Relaxed structures: Ga6Te4SeS

One point defect at a time was put into a sheet of Ga6Te4SeS: Te vacancy (site 4 of 4); S-on-Te antisite (site 4 of 4). The perfect cell has 60 atoms. Its lattice was held, and the atoms relaxed.

A sheet of Ga6Te4SeS, relaxed in HSE06:
60
Lattice="9.5896 11.7617 0 -13.0035 7.8236 0 0 0 18.5913" pbc="T T F"
Te -7.444 6.775 6.583
Te 4.194 6.785 6.583
Te -8.126 10.692 6.583
Te 3.512 10.702 6.583
Te 2.829 14.619 6.583
Te 0.884 4.19 7.501
Te -11.437 8.097 7.501
Te 0.201 8.107 7.501
Te -0.482 12.024 7.501
Te -1.164 15.941 7.501
Te -3.508 5.443 7.588
Te -4.191 9.36 7.588
Te 7.447 9.37 7.588
Te -4.874 13.277 7.588
Te 6.764 13.287 7.588
Ga 3.465 4.64 7.942
Ga -8.856 8.546 7.942
Ga 2.782 8.557 7.942
Ga 2.099 12.474 7.942
Ga 1.416 16.391 7.942
Ga -4.754 3.207 8.285
Ga -5.437 7.124 8.285
Ga -6.119 11.042 8.285
Ga 5.519 11.052 8.285
Ga -6.802 14.959 8.285
Ga 0.848 2.166 9.25
Ga 0.165 6.083 9.25
Ga -0.517 10 9.25
Ga -1.2 13.917 9.25
Ga -1.883 17.834 9.25
Ga -1.473 1.761 9.926
Ga -2.156 5.678 9.926
Ga -2.839 9.595 9.926
Ga -3.522 13.512 9.926
Ga -4.204 17.429 9.926
Ga 3.373 4.624 10.373
Ga -8.947 8.531 10.373
Ga 2.69 8.541 10.373
Ga 2.008 12.458 10.373
Ga 1.325 16.375 10.373
Ga -4.875 3.186 10.722
Ga -5.558 7.103 10.722
Ga -6.241 11.02 10.722
Ga 5.397 11.031 10.722
Ga -6.923 14.937 10.722
S -9.861 6.353 10.922
S 1.777 6.364 10.922
S -10.544 10.27 10.922
S 1.094 10.281 10.922
S 0.411 14.198 10.922
Se -2.512 3.598 11.293
Se -3.195 7.515 11.293
Se -3.878 11.432 11.293
Se 7.76 11.443 11.293
Se -4.561 15.349 11.293
Te -6.294 4.957 12.104
Te -6.977 8.874 12.104
Te 4.661 8.885 12.104
Te -7.66 12.791 12.104
Te 3.978 12.802 12.104

A sheet of Ga6Te4SeS, relaxed in PBEsol:
60
Lattice="9.4616 11.6636 0 -12.8498 7.7745 0 0 0 18.5913" pbc="T T F"
Te -7.361 6.728 6.565
Te 4.134 6.729 6.565
Te -8.038 10.616 6.565
Te 3.456 10.617 6.565
Te 2.779 14.504 6.565
Te 0.845 4.153 7.496
Te -11.327 8.04 7.496
Te 0.167 8.041 7.496
Te -0.51 11.928 7.496
Te -1.188 15.816 7.496
Te -3.455 5.406 7.593
Te -4.132 9.294 7.593
Te 7.362 9.295 7.593
Te -4.81 13.182 7.593
Te 6.684 13.182 7.593
Ga 3.418 4.601 7.942
Ga -8.754 8.488 7.942
Ga 2.74 8.489 7.942
Ga 2.063 12.377 7.942
Ga 1.385 16.264 7.942
Ga -4.71 3.185 8.293
Ga -5.388 7.072 8.293
Ga -6.066 10.96 8.293
Ga 5.429 10.961 8.293
Ga -6.743 14.848 8.293
Ga 0.837 2.149 9.253
Ga 0.159 6.036 9.253
Ga -0.519 9.924 9.253
Ga -1.196 13.812 9.253
Ga -1.874 17.699 9.253
Ga -1.457 1.749 9.931
Ga -2.135 5.636 9.931
Ga -2.813 9.524 9.931
Ga -3.49 13.412 9.931
Ga -4.168 17.299 9.931
Ga 3.349 4.589 10.356
Ga -8.824 8.476 10.356
Ga 2.671 8.477 10.356
Ga 1.993 12.365 10.356
Ga 1.316 16.252 10.356
Ga -4.829 3.164 10.713
Ga -5.506 7.052 10.713
Ga -6.184 10.939 10.713
Ga 5.311 10.94 10.713
Ga -6.862 14.827 10.713
S -9.736 6.314 10.923
S 1.758 6.315 10.923
S -10.414 10.202 10.923
S 1.081 10.203 10.923
S 0.403 14.09 10.923
Se -2.482 3.573 11.306
Se -3.159 7.461 11.306
Se -3.837 11.348 11.306
Se 7.658 11.349 11.306
Se -4.514 15.236 11.306
Te -6.217 4.925 12.117
Te -6.894 8.813 12.117
Te 4.6 8.813 12.117
Te -7.572 12.7 12.117
Te 3.923 12.701 12.117

A sheet of Ga6Te4SeS, relaxed in r2SCAN:
60
Lattice="9.5527 11.7561 0 -12.9668 7.8308 0 0 0 18.5913" pbc="T T F"
Te -7.43 6.778 6.591
Te 4.171 6.782 6.591
Te -8.113 10.695 6.591
Te 3.488 10.699 6.591
Te 2.805 14.616 6.591
Te 0.863 4.187 7.5
Te -11.421 8.1 7.5
Te 0.181 8.104 7.5
Te -0.502 12.022 7.5
Te -1.185 15.939 7.5
Te -3.494 5.446 7.587
Te -4.177 9.363 7.587
Te 7.424 9.367 7.587
Te -4.86 13.28 7.587
Te 6.742 13.284 7.587
Ga 3.443 4.637 7.949
Ga -8.841 8.55 7.949
Ga 2.76 8.554 7.949
Ga 2.077 12.471 7.949
Ga 1.394 16.389 7.949
Ga -4.736 3.211 8.291
Ga -5.419 7.128 8.291
Ga -6.102 11.046 8.291
Ga 5.499 11.05 8.291
Ga -6.785 14.963 8.291
Ga 0.838 2.164 9.251
Ga 0.156 6.082 9.251
Ga -0.527 9.999 9.251
Ga -1.21 13.917 9.251
Ga -1.893 17.834 9.251
Ga -1.462 1.763 9.929
Ga -2.145 5.681 9.929
Ga -2.828 9.598 9.929
Ga -3.511 13.515 9.929
Ga -4.193 17.433 9.929
Ga 3.361 4.622 10.367
Ga -8.923 8.536 10.367
Ga 2.678 8.54 10.367
Ga 1.995 12.457 10.367
Ga 1.312 16.374 10.367
Ga -4.857 3.19 10.714
Ga -5.54 7.107 10.714
Ga -6.223 11.025 10.714
Ga 5.378 11.029 10.714
Ga -6.906 14.942 10.714
S -9.836 6.358 10.92
S 1.766 6.362 10.92
S -10.518 10.276 10.92
S 1.083 10.28 10.92
S 0.4 14.197 10.92
Se -2.498 3.601 11.294
Se -3.181 7.518 11.294
Se -3.864 11.436 11.294
Se 7.737 11.44 11.294
Se -4.547 15.353 11.294
Te -6.271 4.962 12.097
Te -6.954 8.879 12.097
Te 4.647 8.883 12.097
Te -7.637 12.796 12.097
Te 3.964 12.8 12.097

A neutral Te vacancy (site 4 of 4) in a sheet of Ga6Te4SeS, 60-atom cell, relaxed in HSE06:
59
Lattice="9.5896 11.7617 0 -13.0035 7.8236 0 0 0 18.5913" pbc="T T F"
Te 3.527 10.649 6.538
Te 2.826 14.675 6.538
Te 4.222 6.613 6.625
Te -7.476 6.946 6.625
Te -0.49 12.023 7.381
Te -3.51 5.486 7.545
Te 0.206 8.053 7.451
Te 7.46 9.328 7.545
Te -1.178 15.994 7.451
Te 1.165 4.136 7.561
Te -11.19 8.243 7.561
Te 6.788 13.291 7.552
Te -4.539 9.465 7.66
Te -5.166 13.06 7.66
Ga 2.787 8.477 7.901
Ga 2.089 12.472 7.85
Ga 1.394 16.468 7.901
Ga -8.623 8.841 8.133
Ga -9.22 12.265 8.133
Ga -4.737 3.23 8.228
Ga 5.542 11.036 8.228
Ga -5.463 7.104 8.33
Ga -6.834 14.969 8.33
Ga -6.722 10.936 8.471
Ga -0.582 9.988 9.13
Ga -1.265 13.906 9.13
Ga 0.244 6.033 9.216
Ga -1.826 17.908 9.216
Ga 0.91 2.177 9.339
Ga -2.931 9.623 9.839
Ga -3.598 13.455 9.839
Ga -1.452 1.765 9.896
Ga -2.114 5.656 9.861
Ga -4.172 17.464 9.861
Ga 2.685 8.553 10.338
Ga 1.96 12.45 10.281
Ga 1.324 16.362 10.338
Ga 3.436 4.636 10.561
Ga -8.885 8.541 10.561
Ga -4.874 3.186 10.663
Ga 5.398 11.032 10.663
Ga -5.544 7.078 10.771
S 1.038 10.276 10.816
S 0.357 14.183 10.816
Ga -6.919 14.966 10.771
S -9.834 6.347 10.935
S 1.8 6.379 10.935
Ga -6.266 11.016 10.881
S -10.513 10.276 11.057
Se -2.511 3.594 11.248
Se -3.15 7.51 11.221
Se 7.76 11.447 11.248
Se -4.52 15.37 11.221
Se -3.872 11.433 11.303
Te 3.942 12.795 12.008
Te -6.304 4.901 12.094
Te 4.633 8.934 12.094
Te -6.895 8.822 12.28
Te -7.6 12.868 12.28

A neutral Te vacancy (site 4 of 4) in a sheet of Ga6Te4SeS, 60-atom cell, relaxed in PBEsol:
59
Lattice="9.4616 11.6636 0 -12.8498 7.7745 0 0 0 18.5913" pbc="T T F"
Te 3.472 10.561 6.521
Te 2.774 14.562 6.521
Te 4.156 6.558 6.611
Te -7.398 6.897 6.611
Te 0.17 7.985 7.448
Te -0.517 11.927 7.373
Te -1.204 15.869 7.448
Te -3.454 5.453 7.544
Te 7.378 9.251 7.544
Te 1.151 4.099 7.559
Te -11.057 8.194 7.559
Te 6.708 13.187 7.555
Te -4.505 9.406 7.672
Te -5.123 12.951 7.672
Ga 2.742 8.409 7.904
Ga 2.053 12.375 7.85
Ga 1.359 16.34 7.904
Ga -8.501 8.803 8.129
Ga -9.087 12.166 8.129
Ga -4.692 3.21 8.232
Ga 5.455 10.943 8.232
Ga -5.417 7.041 8.34
Ga -6.782 14.867 8.34
Ga -6.696 10.85 8.489
Ga -0.591 9.913 9.128
Ga -1.268 13.798 9.128
Ga 0.244 5.983 9.216
Ga -1.812 17.778 9.216
Ga 0.903 2.16 9.349
Ga -2.911 9.554 9.842
Ga -3.573 13.35 9.842
Ga -1.434 1.753 9.899
Ga -2.088 5.61 9.86
Ga -4.132 17.34 9.86
Ga 2.659 8.495 10.324
Ga 1.936 12.355 10.264
Ga 1.31 16.231 10.324
Ga 3.414 4.612 10.541
Ga -8.754 8.477 10.541
Ga -4.827 3.165 10.649
Ga 5.313 10.94 10.649
Ga -5.49 7.022 10.764
S 1.013 10.199 10.818
S 0.338 14.071 10.818
Ga -6.857 14.86 10.764
S -9.71 6.301 10.94
S 1.779 6.336 10.94
Ga -6.21 10.935 10.876
S -10.372 10.209 11.054
Se -3.108 7.453 11.227
Se -4.469 15.26 11.227
Se -2.48 3.569 11.259
Se -3.829 11.35 11.322
Se 7.657 11.354 11.259
Te 3.883 12.694 12.014
Te -6.229 4.864 12.108
Te 4.568 8.866 12.108
Te -6.804 8.757 12.292
Te -7.506 12.783 12.292

A neutral Te vacancy (site 4 of 4) in a sheet of Ga6Te4SeS, 60-atom cell, relaxed in r2SCAN:
59
Lattice="9.5527 11.7561 0 -12.9668 7.8308 0 0 0 18.5913" pbc="T T F"
Te 3.504 10.648 6.548
Te 2.803 14.67 6.548
Te 4.198 6.618 6.634
Te -7.459 6.941 6.634
Te -0.513 12.02 7.381
Te -3.492 5.488 7.544
Te 0.183 8.051 7.453
Te 7.441 9.328 7.544
Te -1.201 15.99 7.453
Te 1.15 4.136 7.561
Te -11.168 8.245 7.561
Te 6.767 13.289 7.55
Te -4.525 9.466 7.657
Te -5.153 13.066 7.657
Ga 2.761 8.478 7.911
Ga 2.066 12.469 7.86
Ga 1.37 16.46 7.911
Ga -8.595 8.845 8.139
Ga -9.193 12.272 8.139
Ga -4.719 3.233 8.234
Ga 5.523 11.035 8.234
Ga -5.443 7.105 8.334
Ga -6.815 14.977 8.334
Ga -6.728 10.936 8.467
Ga -0.595 9.988 9.132
Ga -1.278 13.904 9.132
Ga 0.234 6.031 9.218
Ga -1.836 17.909 9.218
Ga 0.901 2.175 9.338
Ga -2.922 9.626 9.84
Ga -3.59 13.457 9.84
Ga -1.439 1.767 9.899
Ga -2.102 5.657 9.865
Ga -4.161 17.47 9.865
Ga 2.67 8.554 10.334
Ga 1.944 12.448 10.277
Ga 1.31 16.358 10.334
Ga 3.423 4.635 10.554
Ga -8.861 8.545 10.554
Ga -4.855 3.189 10.655
Ga 5.38 11.03 10.655
Ga -5.525 7.08 10.761
S 1.022 10.275 10.819
S 0.342 14.181 10.819
Ga -6.9 14.972 10.761
S -9.807 6.353 10.935
S 1.79 6.377 10.935
Ga -6.254 11.019 10.862
S -10.487 10.281 11.055
Se -3.134 7.512 11.223
Se -4.505 15.375 11.223
Se -2.497 3.596 11.251
Se -3.864 11.436 11.301
Se 7.737 11.445 11.251
Te 3.927 12.794 12.002
Te -6.281 4.906 12.088
Te 4.619 8.932 12.088
Te -6.87 8.828 12.269
Te -7.575 12.872 12.269

A neutral S-on-Te antisite (site 4 of 4) in a sheet of Ga6Te4SeS, 60-atom cell, relaxed in HSE06:
60
Lattice="9.5896 11.7617 0 -13.0035 7.8236 0 0 0 18.5913" pbc="T T F"
Te 4.21 6.687 6.59
Te -7.463 6.873 6.59
Te 3.517 10.672 6.558
Te 2.824 14.649 6.558
S -8.139 10.69 7.015
Te -0.483 12.024 7.448
Te 0.964 4.156 7.514
Te 0.205 8.082 7.472
Te -11.373 8.155 7.514
Te -1.169 15.966 7.472
Te -3.517 5.457 7.567
Te -4.28 9.39 7.586
Te 7.444 9.353 7.567
Te -4.947 13.218 7.586
Te 6.767 13.288 7.574
Ga 2.79 8.506 7.91
Ga 2.097 12.474 7.892
Ga 1.407 16.442 7.91
Ga 3.552 4.545 8.012
Ga -8.806 8.665 8.012
Ga -4.754 3.215 8.26
Ga -5.448 7.127 8.292
Ga 5.521 11.045 8.26
Ga -6.812 14.952 8.292
Ga -6.237 11.021 8.358
Ga 0.19 6.059 9.228
Ga -0.528 9.994 9.196
Ga -1.212 13.919 9.196
Ga -1.868 17.865 9.228
Ga 0.858 2.168 9.294
Ga -1.478 1.76 9.917
Ga -2.145 5.671 9.895
Ga -2.856 9.605 9.887
Ga -3.534 13.498 9.887
Ga -4.196 17.44 9.895
Ga 2.693 8.532 10.344
Ga 2.001 12.457 10.324
Ga 1.325 16.385 10.344
Ga 3.385 4.619 10.436
Ga -8.938 8.539 10.436
Ga -4.88 3.188 10.696
Ga -5.553 7.104 10.731
Ga 5.393 11.028 10.696
Ga -6.919 14.939 10.731
Ga -6.243 11.02 10.793
S -9.86 6.357 10.92
S 1.779 6.361 10.92
S 1.088 10.276 10.866
S 0.404 14.201 10.866
S -10.551 10.269 10.989
Se -2.52 3.6 11.274
Se -3.178 7.517 11.259
Se -3.865 11.435 11.288
Se 7.754 11.439 11.274
Se -4.544 15.353 11.259
Te -6.301 4.946 12.089
Te 4.651 8.893 12.089
Te 3.964 12.799 12.065
Te -6.954 8.857 12.162
Te -7.644 12.815 12.162

A neutral S-on-Te antisite (site 4 of 4) in a sheet of Ga6Te4SeS, 60-atom cell, relaxed in PBEsol:
60
Lattice="9.4616 11.6636 0 -12.8498 7.7745 0 0 0 18.5913" pbc="T T F"
Te 3.462 10.586 6.542
Te 2.774 14.535 6.542
Te 4.149 6.632 6.571
Te -7.379 6.825 6.571
S -8.051 10.614 6.986
Te -0.511 11.928 7.444
Te 0.926 4.119 7.509
Te 0.17 8.015 7.469
Te -11.262 8.1 7.509
Te -1.194 15.841 7.469
Te -3.463 5.42 7.572
Te -4.223 9.324 7.591
Te 7.359 9.279 7.572
Te -4.885 13.122 7.591
Te 6.687 13.183 7.58
Ga 2.748 8.437 7.91
Ga 2.061 12.376 7.893
Ga 1.374 16.316 7.91
Ga 3.506 4.508 8.009
Ga -8.703 8.607 8.009
Ga -4.711 3.192 8.269
Ga -5.399 7.072 8.301
Ga 5.431 10.953 8.269
Ga -6.754 14.844 8.301
Ga -6.184 10.939 8.366
Ga 0.184 6.012 9.231
Ga -0.53 9.918 9.199
Ga -1.209 13.813 9.199
Ga -1.859 17.731 9.231
Ga 0.846 2.15 9.299
Ga -1.463 1.748 9.924
Ga -2.123 5.628 9.9
Ga -2.83 9.534 9.892
Ga -3.503 13.396 9.892
Ga -4.159 17.311 9.9
Ga 2.673 8.468 10.327
Ga 1.985 12.363 10.308
Ga 1.315 16.262 10.327
Ga 3.361 4.585 10.418
Ga -8.813 8.485 10.418
Ga -4.834 3.165 10.687
Ga -5.5 7.051 10.722
Ga 5.306 10.937 10.687
Ga -6.856 14.829 10.722
Ga -6.187 10.939 10.784
S -9.735 6.318 10.922
S 1.761 6.312 10.922
S 1.074 10.197 10.868
S 0.395 14.093 10.868
S -10.419 10.201 10.99
Se -2.49 3.575 11.288
Se -3.141 7.463 11.272
Se 7.651 11.345 11.288
Se -3.824 11.351 11.302
Se -4.496 15.24 11.272
Te -6.224 4.913 12.103
Te 4.589 8.822 12.103
Te 3.907 12.698 12.079
Te -6.871 8.795 12.174
Te -7.556 12.725 12.174

A neutral S-on-Te antisite (site 4 of 4) in a sheet of Ga6Te4SeS, 60-atom cell, relaxed in r2SCAN:
60
Lattice="9.5527 11.7561 0 -12.9668 7.8308 0 0 0 18.5913" pbc="T T F"
Te 4.187 6.682 6.598
Te -7.449 6.877 6.598
Te 3.494 10.669 6.566
Te 2.8 14.647 6.566
S -8.126 10.693 7.027
Te -0.504 12.021 7.446
Te 0.943 4.154 7.513
Te 0.183 8.079 7.471
Te -11.357 8.159 7.513
Te -1.191 15.964 7.471
Te -3.502 5.46 7.566
Te -4.265 9.392 7.584
Te 7.422 9.351 7.566
Te -4.933 13.223 7.584
Te 6.744 13.285 7.572
Ga 2.768 8.502 7.916
Ga 2.075 12.471 7.899
Ga 1.384 16.44 7.916
Ga 3.53 4.542 8.021
Ga -8.791 8.668 8.021
Ga -4.737 3.218 8.265
Ga -5.43 7.131 8.297
Ga 5.501 11.042 8.265
Ga -6.794 14.957 8.297
Ga -6.219 11.025 8.363
Ga 0.18 6.058 9.23
Ga -0.538 9.993 9.197
Ga -1.222 13.918 9.197
Ga -1.878 17.865 9.23
Ga 0.848 2.166 9.294
Ga -1.467 1.763 9.92
Ga -2.134 5.673 9.898
Ga -2.845 9.608 9.889
Ga -3.523 13.501 9.889
Ga -4.186 17.444 9.898
Ga 2.681 8.53 10.337
Ga 1.988 12.456 10.317
Ga 1.312 16.384 10.337
Ga 3.372 4.617 10.431
Ga -8.914 8.544 10.431
Ga -4.862 3.191 10.687
Ga -5.534 7.107 10.721
Ga 5.374 11.026 10.687
Ga -6.9 14.944 10.721
Ga -6.225 11.024 10.784
S -9.834 6.362 10.92
S 1.768 6.36 10.92
S 1.077 10.274 10.864
S 0.393 14.2 10.864
S -10.526 10.274 10.988
Se -2.506 3.602 11.275
Se -3.164 7.52 11.261
Se -3.85 11.438 11.289
Se 7.73 11.436 11.275
Se -4.53 15.357 11.261
Te -6.277 4.95 12.081
Te 4.638 8.891 12.081
Te 3.949 12.798 12.058
Te -6.93 8.862 12.156
Te -7.62 12.82 12.156
